Relaxed structures from a DFT study of interstitial Na in Dy2O3 (Ia-3)

They can include metastable forms and reference structures, such as a clean host or a free molecule. Learned potentials proposed many of the starting structures, and made any amorphous part.

A periodic cell (Dy32NaO48, charge +1), relaxed in r2SCAN:
81
Lattice="0 0 -10.5989 0 10.5989 0 10.5989 0 0" pbc="T T T"
Dy 0.004 5.29 -10.583
Dy 5.304 10.594 -10.594
O 3.806 1.371 -9.561
O 6.773 3.914 -9.576
O 1.518 6.672 -9.549
O 9.061 9.227 -9.502
O 9.55 1.516 -9.224
O 1.051 3.801 -9.221
O 6.393 6.835 -9.226
O 4.238 9.097 -9.227
O 6.67 1.06 -9.096
O 3.93 4.266 -9.106
O 9.227 6.394 -9.062
O 1.383 9.577 -9.123
Dy 5.274 2.642 -8.299
Dy 0.12 7.965 -8.297
Dy 2.986 0.018 -7.955
Dy 7.601 5.179 -7.967
Dy 8.296 0.119 -7.93
Dy 2.311 5.278 -7.941
Na 7.951 7.945 -7.947
Dy 0.023 2.654 -7.599
Dy 5.178 7.93 -7.601
O 1.368 1.03 -6.79
O 9.227 4.237 -6.8
O 3.915 6.319 -6.775
O 6.672 9.501 -6.835
O 4.247 1.496 -6.676
O 6.348 3.78 -6.674
O 1.061 6.8 -6.671
O 9.504 9.061 -6.671
O 6.836 6.67 -6.392
O 9.124 1.383 -6.32
O 1.491 3.925 -6.335
O 3.781 9.225 -6.348
Dy 5.295 0.006 -5.315
Dy 2.647 2.304 -5.292
Dy 7.955 2.985 -5.281
Dy 5.316 5.296 -5.293
Dy 10.593 5.304 -5.303
Dy 2.645 7.598 -5.274
Dy 0.005 10.581 -5.296
Dy 7.931 8.296 -5.178
O 6.791 1.368 -4.268
O 3.813 3.925 -4.261
O 9.097 6.67 -4.238
O 1.495 9.221 -4.248
O 1.037 1.486 -3.926
O 9.56 3.805 -3.926
O 4.268 6.79 -3.93
O 6.321 9.123 -3.916
O 3.927 1.037 -3.814
O 6.677 4.246 -3.804
O 1.373 6.335 -3.807
O 9.224 9.549 -3.781
Dy 5.293 2.647 -2.995
Dy 0.019 7.941 -2.987
Dy 2.995 5.291 -2.651
Dy 8.298 5.275 -2.653
Dy 2.304 0.006 -2.648
Dy 7.598 0.023 -2.644
Dy 0.006 2.65 -2.303
Dy 5.281 7.955 -2.31
O 9.22 1.051 -1.496
O 1.373 4.26 -1.485
O 6.673 6.346 -1.516
O 3.926 9.562 -1.491
O 6.337 1.492 -1.371
O 4.262 3.812 -1.372
O 9.577 6.773 -1.383
O 1.031 9.106 -1.368
O 3.803 6.676 -1.05
O 6.801 9.228 -1.06
O 1.485 1.371 -1.038
O 9.105 3.929 -1.031
Dy 7.967 7.601 -0.119
Dy 10.582 0.003 -0.007
Dy 7.943 2.311 -0.017
Dy 2.652 2.992 -0.006
Dy 5.292 5.314 -0.003
Dy 2.654 8.299 -0.024

A periodic cell (Dy32NaO48, charge -1), relaxed in r2SCAN:
81
Lattice="0 0 -10.5989 0 10.5989 0 10.5989 0 0" pbc="T T T"
Dy 5.258 0.015 -10.59
Dy 7.951 2.314 -10.597
Dy 0.014 5.259 -10.589
Dy 2.652 8.297 -10.586
O 6.801 3.934 -9.55
O 3.698 1.383 -9.506
O 1.518 6.644 -9.542
O 9.053 9.188 -9.455
Na 1.25 1.251 -9.357
O 9.561 1.486 -9.236
O 1.097 3.699 -9.223
O 6.341 6.81 -9.227
O 4.248 9.107 -9.187
O 6.643 1.063 -9.086
O 3.946 4.276 -9.135
O 9.256 6.33 -9.122
O 1.367 9.563 -9.121
Dy 5.293 2.662 -8.283
Dy 0.008 7.952 -8.291
Dy 8.296 0.019 -7.951
Dy 7.606 5.344 -7.982
Dy 2.321 5.294 -7.943
Dy 3.069 10.511 -7.852
Dy 5.327 7.933 -7.604
Dy 10.51 2.752 -7.535
O 1.381 1.097 -6.906
O 9.195 4.323 -6.76
O 3.926 6.331 -6.791
O 6.675 9.566 -6.791
O 4.274 1.469 -6.659
O 6.331 3.813 -6.678
O 1.054 6.802 -6.671
O 9.578 9.116 -6.697
O 9.108 1.417 -6.353
O 6.795 6.677 -6.352
O 1.469 3.946 -6.329
O 3.843 9.195 -6.282
Dy 0.016 0.013 -5.345
Dy 2.661 2.322 -5.311
Dy 7.933 3.001 -5.277
Dy 5.311 5.311 -5.293
Dy 0.002 5.355 -5.253
Dy 2.622 7.606 -5.26
Dy 7.958 8.318 -5.319
Dy 5.35 0.001 -5.25
O 6.809 1.377 -4.264
O 3.813 3.926 -4.273
O 9.078 6.699 -4.254
O 1.482 9.256 -4.275
O 1.063 1.519 -3.961
O 9.199 9.655 -3.982
O 9.566 3.814 -3.929
O 4.251 6.796 -3.927
O 6.35 9.077 -3.906
O 3.934 1.055 -3.803
O 6.677 4.252 -3.809
O 1.377 6.34 -3.794
Dy 5.344 2.622 -2.998
Dy 10.45 8.057 -2.94
Dy 2.314 0.009 -2.653
Dy 3.001 5.327 -2.671
Dy 8.318 5.286 -2.646
Dy 7.663 10.45 -2.547
Dy 0.018 2.653 -2.308
Dy 5.285 7.958 -2.286
O 9.187 1.15 -1.553
O 1.417 4.25 -1.497
O 6.699 6.351 -1.528
O 3.907 9.579 -1.489
O 4.324 3.844 -1.409
O 9.656 6.623 -1.405
O 1.149 9.053 -1.417
O 6.329 1.481 -1.349
O 1.485 1.369 -1.044
O 9.116 3.907 -1.026
O 3.814 6.676 -1.038
O 6.622 9.2 -0.948
Dy 10.302 10.303 -0.302
Dy 8.057 7.665 -0.154
Dy 2.753 3.071 -0.095
Dy 5.356 5.352 -0.004

A periodic cell (Dy32NaO48, atomic moments summing to 0.7 μB), relaxed in r2SCAN:
81
Lattice="0 0 -10.5989 0 10.5989 0 10.5989 0 0" pbc="T T T"
Dy 5.277 0.012 -10.592
Dy 7.955 2.316 -10.595
Dy 0.012 5.277 -10.592
Dy 2.654 8.299 -10.588
O 6.799 3.932 -9.553
O 3.71 1.377 -9.523
O 1.512 6.655 -9.542
O 9.053 9.189 -9.488
Na 1.277 1.277 -9.329
O 9.585 1.466 -9.248
O 1.081 3.71 -9.227
O 6.362 6.81 -9.238
O 4.261 9.1 -9.198
O 6.655 1.063 -9.092
O 3.94 4.273 -9.14
O 9.244 6.333 -9.113
O 1.356 9.586 -9.139
Dy 5.291 2.658 -8.287
Dy 0.009 7.955 -8.289
Dy 7.603 5.323 -7.965
Dy 8.299 0.017 -7.949
Dy 2.317 5.291 -7.947
Dy 3.075 10.511 -7.859
Dy 5.331 7.928 -7.603
Dy 10.51 2.746 -7.529
O 1.377 1.082 -6.894
O 9.192 4.311 -6.755
O 3.929 6.331 -6.801
O 6.68 9.56 -6.791
O 4.273 1.465 -6.664
O 6.33 3.803 -6.675
O 1.051 6.8 -6.672
O 9.573 9.118 -6.687
O 9.1 1.407 -6.343
O 1.465 3.941 -6.331
O 6.8 6.673 -6.35
O 3.849 9.192 -6.294
Dy 0.012 0.012 -5.328
Dy 5.339 -0.001 -5.267
Dy 2.657 2.318 -5.313
Dy 7.928 3.001 -5.273
Dy 5.305 5.305 -5.299
Dy 10.597 5.338 -5.265
Dy 2.639 7.603 -5.282
Dy 7.96 8.307 -5.314
O 3.803 3.929 -4.274
O 1.492 9.245 -4.272
O 6.809 1.366 -4.242
O 9.088 6.69 -4.247
O 1.062 1.513 -3.95
O 9.56 3.813 -3.924
O 4.254 6.8 -3.931
O 6.357 9.088 -3.915
O 9.222 9.61 -3.905
O 3.932 1.051 -3.805
O 6.673 4.255 -3.804
O 1.366 6.362 -3.795
Dy 5.322 2.64 -3.001
Dy 10.528 8.001 -2.977
Dy 3.001 5.331 -2.676
Dy 2.315 0.009 -2.65
Dy 8.306 5.291 -2.644
Dy 7.627 10.528 -2.604
Dy 0.016 2.655 -2.306
Dy 5.29 7.96 -2.298
O 9.189 1.116 -1.551
O 1.406 4.261 -1.504
O 6.69 6.358 -1.516
O 3.917 9.574 -1.487
O 6.332 1.492 -1.36
O 4.311 3.85 -1.413
O 9.61 6.7 -1.383
O 1.116 9.054 -1.416
O 1.466 1.357 -1.019
O 9.118 3.917 -1.031
O 3.812 6.681 -1.044
O 6.699 9.222 -0.995
Dy 10.338 10.339 -0.266
Dy 2.745 3.075 -0.094
Dy 8 7.628 -0.077
Dy 5.338 5.339 -0.007

A periodic cell (Dy32NaO48, charge -1), relaxed in r2SCAN:
81
Lattice="0 0 -10.5989 0 10.5989 0 10.5989 0 0" pbc="T T T"
Dy 5.317 0.028 -10.574
Dy 0.03 5.305 -10.583
Dy 7.969 7.608 -10.59
Dy 2.679 8.271 -10.573
Dy 0.038 10.591 -10.57
Dy 7.929 2.293 -10.522
Dy 2.637 3.011 -10.485
O 3.812 1.388 -9.555
O 1.515 6.661 -9.585
O 6.785 3.931 -9.549
O 9.141 9.212 -9.55
O 3.911 4.366 -9.26
O 9.579 1.475 -9.209
O 1.016 3.812 -9.191
O 6.361 6.791 -9.248
O 4.285 9.107 -9.229
O 6.69 1.006 -9.088
O 9.248 6.34 -9.108
O 1.404 9.535 -9.096
Dy 0.048 7.909 -8.282
Dy 5.184 2.762 -8.208
Dy 7.624 5.295 -7.953
Dy 3.043 10.576 -7.946
Dy 8.304 10.58 -7.935
Dy 2.396 5.168 -7.825
Dy 0.005 2.644 -7.575
Dy 5.328 7.946 -7.61
O 1.428 1.036 -6.802
O 9.227 4.264 -6.79
O 3.925 6.439 -6.818
O 6.705 9.528 -6.766
O 4.413 1.308 -6.708
O 6.45 3.785 -6.687
O 1.049 6.76 -6.653
O 9.592 9.088 -6.663
O 6.796 6.651 -6.366
O 9.127 1.358 -6.336
O 3.82 9.209 -6.314
O 1.35 3.894 -6.241
Dy 2.829 2.405 -5.563
Dy 5.199 5.191 -5.412
Dy 0.049 0.035 -5.288
Dy 7.969 2.982 -5.316
Dy 10.579 5.297 -5.286
Dy 2.652 7.603 -5.32
Dy 7.968 8.264 -5.31
Dy 5.317 10.549 -5.263
O 1.493 9.204 -4.26
O 6.84 1.347 -4.236
O 9.094 6.676 -4.223
O 3.765 3.919 -4.133
O 1.041 1.506 -3.881
O 9.524 3.798 -3.9
O 4.24 6.802 -3.938
O 6.4 9.07 -3.907
O 3.949 1.084 -3.772
O 6.677 4.249 -3.833
O 1.364 6.357 -3.781
O 9.252 9.562 -3.799
Dy 5.423 2.652 -2.99
Dy 10.586 7.941 -2.985
Na 2.623 2.638 -2.697
Dy 8.277 5.302 -2.653
Dy 2.312 10.496 -2.675
Dy 3.006 5.411 -2.632
Dy 7.635 10.57 -2.631
Dy 10.474 2.621 -2.284
Dy 5.33 7.947 -2.319
O 1.372 4.198 -1.53
O 6.694 6.359 -1.517
O 3.947 9.545 -1.506
O 9.22 1.006 -1.438
O 6.385 1.499 -1.361
O 4.225 3.745 -1.395
O 9.562 6.787 -1.367
O 1.064 9.081 -1.367
O 1.537 1.366 -1.079
O 9.073 3.922 -1.022
O 3.85 6.693 -1.047
O 6.806 9.224 -1.031
Dy 5.332 5.277 -0.038

A periodic cell (Dy64NaO96, charge +1), relaxed in r2SCAN:
161
Lattice="-10.5989 -10.5989 0 -10.5989 0 -10.5989 0 -10.5989 -10.5989" pbc="T T T"
O -12.135 -11.972 -20.106
O -14.807 -14.363 -19.824
O -17.267 -16.927 -19.703
Dy -13.599 -16.018 -18.563
Na -13.246 -13.251 -18.545
Dy -12.9 -10.479 -18.533
Dy -16.017 -13.263 -18.199
Dy -10.58 -7.933 -18.198
O -17.287 -14.872 -17.377
O -14.525 -11.69 -17.434
O -9.232 -9.568 -17.393
O -16.949 -19.7 -17.272
O -14.851 -17.414 -17.273
O -11.69 -12.134 -17.271
O -14.363 -14.525 -16.989
O -19.704 -17.274 -16.937
O -12.078 -9.21 -16.924
Dy -13.241 -18.22 -15.885
Dy -15.886 -15.903 -15.892
Dy -10.605 -15.892 -15.904
Dy -18.563 -13.598 -15.879
Dy -10.593 -10.611 -15.893
Dy -7.951 -8.295 -15.895
Dy -13.264 -12.898 -15.778
O -14.408 -19.824 -14.856
O -17.385 -17.269 -14.861
O -9.105 -11.975 -14.852
O -14.404 -9.23 -14.868
O -12.103 -14.524 -14.833
O -11.639 -17.389 -14.53
O -16.928 -14.403 -14.531
O -14.873 -12.077 -14.51
O -9.563 -9.111 -14.527
O -11.638 -6.793 -14.522
O -14.522 -16.944 -14.405
O -19.821 -14.858 -14.403
O -9.231 -14.859 -14.407
O -11.974 -11.646 -14.382
O -6.675 -9.55 -14.403
Dy -15.9 -18.548 -13.59
Dy -10.586 -13.256 -13.576
Dy -2.993 -10.59 -13.262
Dy -12.899 -5.318 -13.263
Dy -18.202 -15.9 -13.25
Dy -12.906 -15.906 -13.235
Dy -13.599 -10.578 -13.234
Dy -8.29 -10.597 -13.248
Dy -10.599 -18.547 -12.908
Dy -15.907 -13.247 -12.895
Dy -5.313 -13.24 -12.921
Dy -10.597 -7.947 -12.902
O -11.977 -20.151 -12.093
O -9.225 -16.945 -12.095
O -14.525 -14.848 -12.099
O -17.276 -11.637 -12.095
O -6.668 -11.637 -12.09
O -11.973 -9.548 -12.095
O -9.228 -6.336 -12.086
O -11.641 -14.404 -11.965
O -20.168 -12.092 -11.967
O -9.557 -12.089 -11.972
O -14.86 -9.102 -11.976
O -4.261 -9.107 -11.967
O -6.347 -6.794 -11.974
O -11.625 -3.819 -11.987
O -3.796 -11.971 -11.664
O -12.09 -17.271 -11.642
O -17.395 -14.524 -11.649
O -6.794 -14.521 -11.645
O -14.403 -11.968 -11.645
O -9.104 -9.223 -11.647
O -12.094 -6.666 -11.629
Dy -13.234 -2.998 -10.717
Dy -7.949 -18.201 -10.602
Dy -15.895 -15.894 -10.602
Dy -10.597 -15.895 -10.595
Dy -5.306 -15.885 -10.604
Dy -13.248 -13.588 -10.593
Dy -18.533 -12.898 -10.619
Dy -7.963 -12.905 -10.607
Dy -15.896 -10.6 -10.596
Dy -10.602 -10.595 -10.595
Dy -5.294 -10.604 -10.593
Dy -0.013 -10.593 -10.605
Dy -13.249 -8.302 -10.608
Dy -2.659 -8.276 -10.612
Dy -7.949 -7.607 -10.6
Dy -10.594 -5.305 -10.587
O -12.096 -11.968 -9.555
O -17.395 -9.221 -9.56
O -6.791 -9.23 -9.56
O -14.42 -6.687 -9.573
O -3.806 -6.665 -9.557
O -9.083 -3.924 -9.551
O -9.1 -14.524 -9.549
O -9.549 -17.395 -9.225
O -14.855 -14.401 -9.229
O -16.945 -12.094 -9.229
O -6.365 -12.102 -9.226
O -11.649 -9.098 -9.225
O -1.048 -9.082 -9.224
O -9.553 -6.793 -9.222
O -11.969 -14.854 -9.102
O -9.233 -11.641 -9.106
O -14.529 -9.552 -9.103
O -3.927 -9.533 -9.094
O -6.673 -6.341 -9.108
O -11.972 -4.208 -9.063
O -9.211 -1.025 -9.12
Dy -10.605 -13.247 -8.289
Dy -15.919 -7.963 -8.299
Dy -5.308 -7.935 -8.292
Dy -10.479 -2.634 -8.299
Dy -7.622 -10.585 -7.957
Dy -2.99 -5.293 -7.95
Dy -8.303 -15.907 -7.949
Dy -18.195 -10.589 -7.95
Dy -12.909 -10.603 -7.949
Dy -8.276 -5.313 -7.941
Dy -10.591 -7.962 -7.606
Dy -5.295 -2.65 -7.609
O -14.529 -11.642 -6.796
O -9.227 -9.556 -6.79
O -11.973 -6.364 -6.804
O -1.371 -6.344 -6.795
O -6.666 -4.257 -6.793
O -9.553 -14.401 -6.67
O -11.643 -12.095 -6.67
O -6.346 -9.104 -6.676
O -4.25 -6.798 -6.673
O -9.534 -3.795 -6.673
O -6.816 -11.973 -6.348
O -12.093 -9.232 -6.341
O -9.108 -6.667 -6.339
O -3.803 -3.928 -6.344
O -6.8 -1.373 -6.35
Dy -10.603 -15.892 -5.303
Dy -13.25 -12.908 -5.305
Dy -10.603 -10.602 -5.297
Dy -5.305 -10.592 -5.312
Dy -7.95 -8.289 -5.298
Dy -2.649 -7.595 -5.29
Dy -5.296 -5.301 -5.303
Dy -7.936 -2.992 -5.291
Dy -5.303 -0.003 -5.303
O -6.795 -6.673 -4.252
O -1.497 -3.928 -4.253
O -9.102 -11.972 -4.249
O -9.552 -9.103 -3.925
O -6.342 -3.808 -3.926
O -4.258 -1.493 -3.933
O -11.973 -11.648 -3.8
O -6.671 -9.561 -3.813
O -3.926 -6.349 -3.803
Dy -10.591 -13.248 -3.003
Dy -5.303 -7.95 -2.997
Dy -7.608 -5.299 -2.651
Dy -8.296 -10.595 -2.649
O -3.926 -4.251 -1.516
O -6.337 -6.785 -1.372
O -9.113 -9.226 -1.037

A periodic cell (Dy64NaO96, charge -1), relaxed in r2SCAN:
161
Lattice="-10.5989 -10.5989 0 -10.5989 0 -10.5989 0 -10.5989 -10.5989" pbc="T T T"
Na -19.962 -19.961 -19.961
O -12.15 -12.011 -20.043
O -14.864 -14.396 -19.829
O -17.271 -16.936 -19.733
Dy -13.587 -15.871 -18.579
Dy -12.911 -10.588 -18.543
Dy -15.902 -13.258 -18.221
Dy -10.695 -7.868 -18.127
O -9.236 -9.543 -17.482
O -17.283 -14.868 -17.395
O -14.536 -11.647 -17.388
O -16.937 -19.733 -17.27
O -14.869 -17.396 -17.282
O -11.638 -12.095 -17.248
O -19.734 -17.27 -16.936
O -14.404 -14.527 -16.946
O -12.099 -9.207 -16.916
Dy -13.258 -18.221 -15.902
Dy -15.901 -15.9 -15.9
Dy -18.579 -13.588 -15.871
Dy -13.256 -12.907 -15.905
Dy -10.6 -10.603 -15.915
Dy -7.943 -8.291 -15.911
Dy -10.597 -5.257 -15.85
O -14.396 -19.829 -14.864
O -17.396 -17.282 -14.867
O -12.103 -14.523 -14.854
O -9.11 -11.977 -14.873
O -14.409 -9.238 -14.854
O -9.551 -9.102 -14.558
O -11.647 -17.388 -14.535
O -16.946 -14.404 -14.526
O -14.855 -12.103 -14.523
O -11.648 -6.805 -14.53
O -14.527 -16.946 -14.403
O -19.829 -14.866 -14.396
O -9.238 -14.855 -14.408
O -11.972 -11.636 -14.408
O -6.676 -9.559 -14.407
Dy -15.872 -18.579 -13.587
Dy -10.608 -13.252 -13.599
Dy -18.221 -15.901 -13.257
Dy -12.907 -15.905 -13.255
Dy -13.6 -10.608 -13.251
Dy -8.303 -10.607 -13.261
Dy -12.902 -5.321 -13.25
Dy -2.939 -10.747 -13.157
Dy -10.588 -18.543 -12.91
Dy -15.905 -13.255 -12.906
Dy -5.322 -13.251 -12.9
Dy -10.603 -7.964 -12.915
O -12.012 -20.044 -12.15
O -9.208 -16.916 -12.097
O -14.524 -14.855 -12.103
O -17.249 -11.638 -12.095
O -6.728 -11.647 -12.097
O -11.981 -9.575 -12.103
O -9.218 -6.385 -12.104
O -11.637 -14.409 -11.971
O -20.044 -12.15 -12.012
O -9.576 -12.104 -11.98
O -14.873 -9.11 -11.976
O -4.263 -9.129 -11.954
O -6.336 -6.808 -11.977
O -11.579 -3.98 -12.012
O -9.11 -9.243 -11.657
O -12.095 -17.249 -11.638
O -17.388 -14.536 -11.646
O -6.806 -14.53 -11.648
O -14.409 -11.972 -11.636
O -3.98 -12.012 -11.578
O -12.098 -6.727 -11.647
Dy -7.868 -18.128 -10.695
Dy -13.156 -2.937 -10.748
Dy -10.603 -15.916 -10.599
Dy -5.258 -15.849 -10.596
Dy -13.252 -13.599 -10.607
Dy -18.544 -12.911 -10.588
Dy -7.964 -12.915 -10.602
Dy -15.916 -10.6 -10.603
Dy -10.608 -10.607 -10.607
Dy -5.336 -10.598 -10.596
Dy -13.262 -8.302 -10.607
Dy -2.648 -8.287 -10.598
Dy -7.948 -7.621 -10.609
Dy -10.598 -5.336 -10.598
Dy -5.306 -5.313 -10.615
O -12.104 -11.98 -9.575
O -14.407 -6.676 -9.559
O -3.812 -6.675 -9.557
O -9.099 -3.941 -9.553
O -9.103 -14.558 -9.55
O -17.483 -9.235 -9.543
O -6.828 -9.225 -9.531
O -9.544 -17.482 -9.235
O -14.855 -14.409 -9.237
O -16.917 -12.098 -9.207
O -6.385 -12.104 -9.217
O -11.658 -9.109 -9.243
O -1.046 -9.119 -9.224
O -9.532 -6.828 -9.225
O -11.978 -14.873 -9.109
O -9.243 -11.657 -9.109
O -14.559 -9.55 -9.102
O -3.942 -9.553 -9.098
O -6.671 -6.344 -9.113
O -11.954 -4.262 -9.129
O -9.226 -1.045 -9.12
Dy -10.607 -13.262 -8.302
Dy -5.311 -7.958 -8.293
Dy -15.913 -7.943 -8.29
Dy -10.599 -2.648 -8.287
Dy -12.916 -10.602 -7.964
Dy -8.294 -5.311 -7.958
Dy -3.014 -5.302 -7.959
Dy -8.291 -15.912 -7.943
Dy -18.128 -10.695 -7.868
Dy -7.622 -10.609 -7.947
Dy -10.61 -7.947 -7.621
Dy -5.282 -2.677 -7.6
O -14.53 -11.648 -6.805
O -9.226 -9.532 -6.827
O -11.978 -6.336 -6.807
O -1.415 -6.3 -6.757
O -6.677 -4.269 -6.801
O -9.56 -14.407 -6.676
O -11.648 -12.098 -6.727
O -6.345 -9.114 -6.67
O -4.27 -6.802 -6.676
O -9.558 -3.811 -6.675
O -12.104 -9.218 -6.384
O -3.818 -3.941 -6.362
O -6.808 -11.978 -6.336
O -9.114 -6.67 -6.344
O -6.758 -1.414 -6.3
Dy -13.252 -12.901 -5.321
Dy -15.85 -10.597 -5.257
Dy -10.599 -10.597 -5.335
Dy -5.313 -10.615 -5.306
Dy -7.959 -8.294 -5.31
Dy -2.678 -7.601 -5.28
Dy -10.615 -5.306 -5.312
Dy -5.304 -5.303 -5.302
Dy -7.961 -3.013 -5.302
O -9.13 -11.955 -4.262
O -6.802 -6.677 -4.269
O -1.527 -3.919 -4.261
O -12.013 -11.579 -3.978
O -9.555 -9.099 -3.941
O -6.363 -3.817 -3.941
O -4.261 -1.526 -3.919
O -6.676 -9.558 -3.812
O -3.942 -6.363 -3.817
Dy -5.303 -7.96 -3.012
Dy -10.748 -13.157 -2.938
Dy -7.601 -5.281 -2.677
Dy -8.287 -10.598 -2.647
O -3.92 -4.26 -1.527
O -6.299 -6.757 -1.414
O -9.12 -9.225 -1.044
Dy -0.309 -0.309 -0.31

A periodic cell (Dy32NaO48, charge +1), relaxed in r2SCAN:
81
Lattice="0 0 -10.5989 0 10.5989 0 10.5989 0 0" pbc="T T T"
Dy 5.309 0.018 -10.587
Dy 7.957 2.31 -10.591
Dy 2.653 3.012 -10.587
Dy 0.005 5.321 -10.581
Dy 7.959 7.625 -10.578
O 6.757 3.9 -9.588
O 1.521 6.708 -9.551
O 3.807 1.388 -9.549
O 9.149 9.245 -9.55
O 9.563 1.514 -9.21
O 1.045 3.831 -9.211
O 6.341 6.781 -9.221
O 4.283 9.115 -9.214
O 6.682 1.044 -9.084
O 3.926 4.273 -9.094
O 1.425 9.615 -9.137
O 9.237 6.38 -9.019
Dy 0.108 8.056 -8.374
Dy 5.278 2.639 -8.292
Dy 7.527 5.212 -8.03
Dy 3.016 0.02 -7.94
Dy 8.301 0.006 -7.938
Dy 2.308 5.319 -7.939
Dy 0.007 2.666 -7.597
Dy 5.319 7.965 -7.596
O 1.373 1.042 -6.791
O 3.94 6.37 -6.79
O 4.26 1.505 -6.664
O 6.346 3.805 -6.681
O 9.255 4.335 -6.746
O 9.546 9.044 -6.659
O 6.68 9.574 -6.746
Na 9.251 6.66 -6.64
O 0.985 6.773 -6.646
O 6.89 6.683 -6.354
O 9.109 1.388 -6.34
O 1.545 3.906 -6.338
O 3.812 9.239 -6.333
Dy 0.007 0.011 -5.291
Dy 5.288 0.039 -5.282
Dy 2.674 2.297 -5.286
Dy 7.959 3.016 -5.294
Dy 5.317 5.321 -5.295
Dy 2.662 7.625 -5.294
Dy 7.871 8.4 -5.191
Dy 0.19 5.14 -5.111
O 3.815 3.949 -4.258
O 9.155 6.667 -4.308
O 1.495 9.239 -4.252
O 6.804 1.4 -4.246
O 1.042 1.513 -3.92
O 9.56 3.78 -3.88
O 4.281 6.821 -3.925
O 6.304 9.169 -3.871
O 3.934 1.068 -3.786
O 6.684 4.284 -3.802
O 1.418 6.365 -3.754
O 9.215 9.579 -3.777
Dy 5.311 2.673 -2.983
Dy 0.008 7.968 -2.987
Dy 2.314 0.016 -2.644
Dy 7.604 0.046 -2.612
Dy 3.03 5.315 -2.627
Dy 8.3 5.321 -2.639
Dy 0.012 2.653 -2.268
Dy 5.305 7.971 -2.281
O 9.232 1.066 -1.476
O 1.377 4.285 -1.486
O 6.687 6.363 -1.486
O 3.937 9.578 -1.487
O 6.349 1.518 -1.36
O 4.257 3.814 -1.365
O 9.557 6.816 -1.359
O 1.054 9.122 -1.371
O 1.511 1.392 -1.04
O 9.105 3.953 -1.016
O 3.82 6.692 -1.039
O 6.812 9.245 -1.015
Dy 0.015 0.037 -0.01
Dy 5.285 5.312 -0.009
Dy 2.685 8.32 -0.016

A periodic cell (Dy32NaO48, charge +1), relaxed in HSE06:
81
Lattice="0 0 -10.5989 0 10.5989 0 10.5989 0 0" pbc="T T T"
Dy 0.006 5.295 -10.578
Dy 5.306 10.59 -10.591
O 3.806 1.372 -9.562
O 6.775 3.919 -9.58
O 1.52 6.673 -9.547
O 9.061 9.227 -9.507
O 9.547 1.52 -9.225
O 1.052 3.799 -9.22
O 6.391 6.835 -9.227
O 4.237 9.092 -9.23
O 6.668 1.061 -9.093
O 3.931 4.27 -9.108
O 9.228 6.39 -9.059
O 1.379 9.578 -9.122
Dy 5.275 2.649 -8.298
Dy 0.113 7.967 -8.294
Dy 2.987 0.017 -7.957
Dy 7.601 5.184 -7.967
Dy 8.294 0.109 -7.931
Dy 2.313 5.282 -7.94
Na 7.95 7.946 -7.947
Dy 0.025 2.648 -7.598
Dy 5.188 7.93 -7.604
O 1.368 1.026 -6.79
O 9.23 4.235 -6.805
O 3.921 6.318 -6.775
O 6.67 9.506 -6.837
O 4.246 1.499 -6.677
O 6.35 3.777 -6.672
O 1.061 6.804 -6.667
O 9.507 9.06 -6.668
O 6.837 6.668 -6.39
O 9.121 1.378 -6.318
O 1.494 3.927 -6.336
O 3.778 9.223 -6.35
Dy 5.293 0.004 -5.319
Dy 2.647 2.305 -5.291
Dy 7.958 2.987 -5.28
Dy 5.319 5.292 -5.294
Dy 10.591 5.305 -5.306
Dy 2.648 7.598 -5.274
Dy 0.005 10.578 -5.293
Dy 7.929 8.294 -5.186
O 6.789 1.368 -4.271
O 3.811 3.927 -4.262
O 9.093 6.667 -4.236
O 1.5 9.219 -4.244
O 1.037 1.485 -3.928
O 9.564 3.804 -3.927
O 4.271 6.789 -3.931
O 6.318 9.122 -3.919
O 3.928 1.035 -3.812
O 6.676 4.245 -3.798
O 1.371 6.334 -3.805
O 9.224 9.547 -3.778
Dy 5.29 2.647 -2.993
Dy 0.017 7.94 -2.986
Dy 2.992 5.289 -2.652
Dy 2.306 0.008 -2.646
Dy 7.599 0.025 -2.648
Dy 8.299 5.272 -2.65
Dy 0.008 2.651 -2.308
Dy 5.28 7.956 -2.312
O 9.222 1.052 -1.499
O 1.369 4.262 -1.486
O 6.673 6.35 -1.521
O 3.927 9.562 -1.493
O 6.333 1.492 -1.372
O 4.262 3.812 -1.37
O 9.578 6.775 -1.379
O 1.028 9.106 -1.367
O 3.798 6.676 -1.054
O 6.804 9.228 -1.063
O 1.486 1.37 -1.036
O 9.109 3.93 -1.027
Dy 7.967 7.602 -0.111
Dy 10.579 0.004 -0.003
Dy 7.939 2.311 -0.018
Dy 2.651 2.993 -0.007
Dy 5.294 5.319 -0.005
Dy 2.65 8.298 -0.024
